Computed properties of MgFePd (Imma)

This crystal was built from ScRuPd (Imma; itself made from ScIr2 by substitution) by replacing Ru by Fe, then replacing Sc by Mg.

Method
We optimised the atoms and lattice with plane-wave PBE in VASP, keeping the symmetry. For comparison we relaxed it with the machine-learned potential PET-OMat-S.

Computing times, on virtual CPUs of a shared server
Method | k-points | One run
PBE (VASP) | 10×10×10 | 2.8 min on 4 CPUs
PET-OMat-S | n/a | under 1 s on 1 CPU
One run is the wall time to compute the 6-atom cell from scratch, at fixed geometry with those k-points, plus any analysis of its bands, orbitals and charges, which differs between methods.

The density of states is a broadened average over interpolated bands, and can be 20% or more from the value at the Fermi level itself. Bulk MgFePd was computed with parallel spins. At its relaxed geometry under PBE, the lower of two antiparallel starts ends within 15 meV per magnetic atom, so the true order is left open.

Structure
The crystal is orthorhombic, Imma (No. 74), with a = 4.773 Å, b = 5.469 Å, c = 7.287 Å. Its sites are Mg 4e (0, 3/4, 0.122); Fe 4c (1/4, 1/4, 1/4); Pd 4b (0, 0, 1/2).

Stability
At 0 K, PET-OMat-S finds no imaginary vibration in a supercell of 48 atoms.

Properties
Property | Method and value
Formation energy (eV/atom) | PBE gives −0.198, PET-OMat-S gives −0.185
Spin moment per atom (μB) | PBE gives 0.92
Volume per atom (Å³) | PBE gives 15.85, PET-OMat-S gives 15.91
Bulk modulus (GPa) | PET-OMat-S gives 102
Density of states at E_F (states/eV per atom) | PBE gives 0.62

It has no band gap in PBE, and the states at the Fermi level are mainly Fe d.